Relaxed structures: MgCd2S3

In MgCd2S3, every S atom was replaced by Se or Te. Each began in the structure of MgCd2S3, and the atoms and the lattice relaxed within its symmetry.

MgCd2S3 (P-3m1), relaxed in r2SCAN (our DFT code):
{"group": "P-3m1", "cell": {"a": 3.8, "c": 9.323}, "sites": [["Cd", "2d", "1/3", "2/3", 0.3291], ["Mg", "1a", 0, 0, 0], ["S", "1b", 0, 0, 0.5], ["S", "2d", "1/3", "2/3", 0.8436]]}

MgCd2S3 (P-3m1), relaxed in PBEsol (our DFT code):
{"group": "P-3m1", "cell": {"a": 3.772, "c": 9.23}, "sites": [["Cd", "2d", "1/3", "2/3", 0.3294], ["Mg", "1a", 0, 0, 0], ["S", "1b", 0, 0, 0.5], ["S", "2d", "1/3", "2/3", 0.8424]]}

MgCd2S3 (P-3m1), relaxed in r2SCAN+D3(BJ) (our DFT code):
{"group": "P-3m1", "cell": {"a": 3.778, "c": 9.268}, "sites": [["Cd", "2d", "1/3", "2/3", 0.329], ["Mg", "1a", 0, 0, 0], ["S", "1b", 0, 0, 0.5], ["S", "2d", "1/3", "2/3", 0.8439]]}

MgCd2S3 (P-3m1), relaxed in WC (SIESTA):
{"group": "P-3m1", "cell": {"a": 3.787, "c": 9.231}, "sites": [["Cd", "2d", "1/3", "2/3", 0.3296], ["Mg", "1a", 0, 0, 0], ["S", "1b", 0, 0, 0.5], ["S", "2d", "1/3", "2/3", 0.8409]]}

MgCd2Se3 (P-3m1), relaxed in r2SCAN (our DFT code):
{"group": "P-3m1", "cell": {"a": 3.974, "c": 9.738}, "sites": [["Cd", "2d", "1/3", "2/3", 0.33], ["Mg", "1a", 0, 0, 0], ["Se", "1b", 0, 0, 0.5], ["Se", "2d", "1/3", "2/3", 0.8417]]}

MgCd2Se3 (P-3m1), relaxed in PBEsol (our DFT code):
{"group": "P-3m1", "cell": {"a": 3.944, "c": 9.647}, "sites": [["Cd", "2d", "1/3", "2/3", 0.3303], ["Mg", "1a", 0, 0, 0], ["Se", "1b", 0, 0, 0.5], ["Se", "2d", "1/3", "2/3", 0.8404]]}

MgCd2Se3 (P-3m1), relaxed in r2SCAN+D3(BJ) (our DFT code):
{"group": "P-3m1", "cell": {"a": 3.948, "c": 9.676}, "sites": [["Cd", "2d", "1/3", "2/3", 0.3298], ["Mg", "1a", 0, 0, 0], ["Se", "1b", 0, 0, 0.5], ["Se", "2d", "1/3", "2/3", 0.842]]}

MgCd2Se3 (P-3m1), relaxed in WC (SIESTA):
{"group": "P-3m1", "cell": {"a": 3.953, "c": 9.637}, "sites": [["Cd", "2d", "1/3", "2/3", 0.3307], ["Mg", "1a", 0, 0, 0], ["Se", "1b", 0, 0, 0.5], ["Se", "2d", "1/3", "2/3", 0.8386]]}

MgCd2Te3 (P-3m1), unstable to distortion according to a learned potential, relaxed in r2SCAN (our DFT code):
{"group": "P-3m1", "cell": {"a": 4.273, "c": 10.475}, "sites": [["Cd", "2d", "1/3", "2/3", 0.3314], ["Mg", "1a", 0, 0, 0], ["Te", "1b", 0, 0, 0.5], ["Te", "2d", "1/3", "2/3", 0.8386]]}

MgCd2Te3 (P-3m1), unstable to distortion according to a learned potential, relaxed in PBEsol (our DFT code):
{"group": "P-3m1", "cell": {"a": 4.22, "c": 10.377}, "sites": [["Cd", "2d", "1/3", "2/3", 0.3317], ["Mg", "1a", 0, 0, 0], ["Te", "1b", 0, 0, 0.5], ["Te", "2d", "1/3", "2/3", 0.8373]]}

MgCd2Te3 (P-3m1), unstable to distortion according to a learned potential, relaxed in r2SCAN+D3(BJ) (our DFT code):
{"group": "P-3m1", "cell": {"a": 4.242, "c": 10.403}, "sites": [["Cd", "2d", "1/3", "2/3", 0.3312], ["Mg", "1a", 0, 0, 0], ["Te", "1b", 0, 0, 0.5], ["Te", "2d", "1/3", "2/3", 0.8389]]}

MgCd2Te3 (P-3m1), unstable to distortion according to a learned potential, relaxed in WC (SIESTA):
{"group": "P-3m1", "cell": {"a": 4.22, "c": 10.354}, "sites": [["Cd", "2d", "1/3", "2/3", 0.3327], ["Mg", "1a", 0, 0, 0], ["Te", "1b", 0, 0, 0.5], ["Te", "2d", "1/3", "2/3", 0.8347]]}

MgCd2Se3 (P-3m1), held on the lattice of MgCd2S3, relaxed in r2SCAN (our DFT code):
{"group": "P-3m1", "cell": {"a": 3.801, "c": 9.323}, "sites": [["Cd", "2d", "1/3", "2/3", 0.3289], ["Mg", "1a", 0, 0, 0], ["Se", "1b", 0, 0, 0.5], ["Se", "2d", "1/3", "2/3", 0.8439]]}

MgCd2Se3 (P-3m1), held on the lattice of MgCd2S3, relaxed in PBEsol (our DFT code):
{"group": "P-3m1", "cell": {"a": 3.772, "c": 9.23}, "sites": [["Cd", "2d", "1/3", "2/3", 0.3291], ["Mg", "1a", 0, 0, 0], ["Se", "1b", 0, 0, 0.5], ["Se", "2d", "1/3", "2/3", 0.8431]]}

MgCd2Se3 (P-3m1), held on the lattice of MgCd2S3, relaxed in r2SCAN+D3(BJ) (our DFT code):
{"group": "P-3m1", "cell": {"a": 3.778, "c": 9.268}, "sites": [["Cd", "2d", "1/3", "2/3", 0.3287], ["Mg", "1a", 0, 0, 0], ["Se", "1b", 0, 0, 0.5], ["Se", "2d", "1/3", "2/3", 0.8443]]}

MgCd2Se3 (P-3m1), held on the lattice of MgCd2S3, relaxed in WC (SIESTA):
{"group": "P-3m1", "cell": {"a": 3.787, "c": 9.232}, "sites": [["Cd", "2d", "1/3", "2/3", 0.3288], ["Mg", "1a", 0, 0, 0], ["Se", "1b", 0, 0, 0.5], ["Se", "2d", "1/3", "2/3", 0.8421]]}
